Relaxed structures: ScZr4

In ScZr4, a fraction x of the Zr atoms was replaced by Hf. Every composition used one cell of 5 atoms with 4 of these sites, and the atoms and the lattice relaxed.

ScZr4 (I4/m), relaxed in rev-vdW-DF2 (VASP):
{"group": "I4/m", "cell": {"a": 7.12, "c": 4.471}, "sites": [["Sc", "2a", 0, 0, 0], ["Zr", "8h", 0.0996, 0.7007, 0.5]]}

ScZr4 (I4/m), relaxed in r2SCAN+rVV10 (our DFT code):
{"group": "I4/m", "cell": {"a": 7.172, "c": 4.5}, "sites": [["Sc", "2a", 0, 0, 0], ["Zr", "8h", 0.0999, 0.7004, 0.5]]}

ScHfZr3 (Cm), relaxed in PBEsol (our DFT code):
{"group": "Cm", "cell": {"a": 9.971, "b": 4.436, "c": 7.054, "beta": 134.82}, "sites": [["Hf", "2a", 0.1994, 0, 0.5999], ["Sc", "2a", 0.4994, 0.5, 0.9999], ["Zr", "2a", 0.0987, 0.5, 0.7975], ["Zr", "2a", 0.3006, 0.5, 0.4026], ["Zr", "2a", 0.4018, 0, 0.2001]]}

ScHfZr3 (Cm), relaxed in rev-vdW-DF2 (CP2K):
{"group": "Cm", "cell": {"a": 10.047, "b": 4.469, "c": 7.107, "beta": 134.84}, "sites": [["Hf", "2a", 0.1994, 0, 0.5998], ["Sc", "2a", 0.4995, 0.5, 0.9997], ["Zr", "2a", 0.0988, 0.5, 0.7975], ["Zr", "2a", 0.3002, 0.5, 0.4028], ["Zr", "2a", 0.402, 0, 0.2002]]}

ScHf2Zr2 (C2/m), relaxed in PBEsol (our DFT code):
{"group": "C2/m", "cell": {"a": 9.932, "b": 4.428, "c": 7.031, "beta": 134.68}, "sites": [["Hf", "4i", 0.1986, 0, 0.5967], ["Sc", "2a", 0, 0, 0], ["Zr", "4i", 0.097, 0.5, 0.7971]]}

ScHf2Zr2 (C2/m), relaxed in rev-vdW-DF2 (VASP):
{"group": "C2/m", "cell": {"a": 9.979, "b": 4.454, "c": 7.064, "beta": 134.68}, "sites": [["Hf", "4i", 0.1987, 0, 0.5967], ["Sc", "2a", 0, 0, 0], ["Zr", "4i", 0.0968, 0.5, 0.797]]}

ScHf2Zr2 (C2/m), relaxed in r2SCAN+rVV10 (our DFT code):
{"group": "C2/m", "cell": {"a": 10.029, "b": 4.482, "c": 7.103, "beta": 134.52}, "sites": [["Hf", "4i", 0.1978, 0, 0.5945], ["Sc", "2a", 0, 0, 0], ["Zr", "4i", 0.0964, 0.5, 0.7955]]}

ScHf2Zr2 (C2/m), relaxed in TM (VASP):
{"group": "C2/m", "cell": {"a": 10.01, "b": 4.466, "c": 7.085, "beta": 134.6}, "sites": [["Hf", "4i", 0.1979, 0, 0.595], ["Sc", "2a", 0, 0, 0], ["Zr", "4i", 0.0966, 0.5, 0.7959]]}

ScHf2Zr2 (C2/m), relaxed in HSE06 (our DFT code):
{"group": "C2/m", "cell": {"a": 10.102, "b": 4.532, "c": 7.168, "beta": 134.49}, "sites": [["Hf", "4i", 0.1948, 0, 0.5871], ["Sc", "2a", 0, 0, 0], ["Zr", "4i", 0.0953, 0.5, 0.7898]]}

ScHf3Zr (Cm), relaxed in PBEsol (our DFT code):
{"group": "Cm", "cell": {"a": 9.923, "b": 4.42, "c": 7.022, "beta": 134.83}, "sites": [["Hf", "2a", 0.197, 0, 0.5957], ["Hf", "2a", 0.2999, 0.5, 0.4003], ["Hf", "2a", 0.4033, 0, 0.2042], ["Sc", "2a", 0.0005, 0, 0.0013], ["Zr", "2a", 0.0994, 0.5, 0.7985]]}

ScHf3Zr (Cm), relaxed in rev-vdW-DF2 (CP2K):
{"group": "Cm", "cell": {"a": 10.031, "b": 4.462, "c": 7.093, "beta": 134.97}, "sites": [["Hf", "2a", 0.0978, 0.5, 0.3992], ["Hf", "2a", 0.2001, 0, 0.8008], ["Hf", "2a", 0.3019, 0.5, 0.2], ["Sc", "2a", 0.4995, 0.5, 0.001], ["Zr", "2a", 0.4008, 0, 0.599]]}

ScHf4 (I4/m), relaxed in PBEsol (our DFT code):
{"group": "I4/m", "cell": {"a": 7.013, "c": 4.41}, "sites": [["Hf", "8h", 0.0992, 0.6982, 0.5], ["Sc", "2a", 0, 0, 0]]}

ScHf4 (I4/m), relaxed in rev-vdW-DF2 (VASP):
{"group": "I4/m", "cell": {"a": 7.042, "c": 4.432}, "sites": [["Hf", "8h", 0.0992, 0.6984, 0.5], ["Sc", "2a", 0, 0, 0]]}

ScHf4 (I4/m), relaxed in r2SCAN+rVV10 (our DFT code):
{"group": "I4/m", "cell": {"a": 7.085, "c": 4.457}, "sites": [["Hf", "8h", 0.0994, 0.6975, 0.5], ["Sc", "2a", 0, 0, 0]]}

ScHf4 (I4/m), relaxed in TM (VASP):
{"group": "I4/m", "cell": {"a": 7.06, "c": 4.437}, "sites": [["Hf", "8h", 0.0992, 0.6974, 0.5], ["Sc", "2a", 0, 0, 0]]}
